Relaxed structures: BaPbHf2O6

Biaxial strain was applied to BaPbHf2O6 in the (001) plane. Positive strain is tensile. The atoms and the rest of the lattice relaxed, so that the only stress is the imposed one.

BaPbHf2O6 (P4/mmm), -1.5% biaxial strain in the (001) plane, relaxed in PBEsol (VASP):
{"group": "P4/mmm", "cell": {"a": 4.07, "c": 8.326}, "sites": [["Ba", "1c", 0.5, 0.5, 0], ["Hf", "2g", 0, 0, 0.2527], ["O", "1a", 0, 0, 0], ["O", "1b", 0, 0, 0.5], ["O", "4i", 0, 0.5, 0.2515], ["Pb", "1d", 0.5, 0.5, 0.5]]}

BaPbHf2O6 (P4/mmm), -3% biaxial strain in the (001) plane, relaxed in PBEsol (VASP):
{"group": "P4/mmm", "cell": {"a": 4.008, "c": 8.398}, "sites": [["Ba", "1c", 0.5, 0.5, 0], ["Hf", "2g", 0, 0, 0.2527], ["O", "1a", 0, 0, 0], ["O", "1b", 0, 0, 0.5], ["O", "4i", 0, 0.5, 0.2512], ["Pb", "1d", 0.5, 0.5, 0.5]]}

BaPbHf2O6 (P4/mmm), -4.5% biaxial strain in the (001) plane, relaxed in PBEsol (VASP):
{"group": "P4/mmm", "cell": {"a": 3.946, "c": 8.477}, "sites": [["Ba", "1c", 0.5, 0.5, 0], ["Hf", "2g", 0, 0, 0.2528], ["O", "1a", 0, 0, 0], ["O", "1b", 0, 0, 0.5], ["O", "4i", 0, 0.5, 0.2508], ["Pb", "1d", 0.5, 0.5, 0.5]]}

BaPbHf2O6 (P4/mmm), -4.5% biaxial strain in the (001) plane, other dimensions held, relaxed in PBEsol (VASP):
{"group": "P4/mmm", "cell": {"a": 3.946, "c": 8.259}, "sites": [["Ba", "1c", 0.5, 0.5, 0], ["Hf", "2g", 0, 0, 0.2525], ["O", "1a", 0, 0, 0], ["O", "1b", 0, 0, 0.5], ["O", "4i", 0, 0.5, 0.2512], ["Pb", "1d", 0.5, 0.5, 0.5]]}
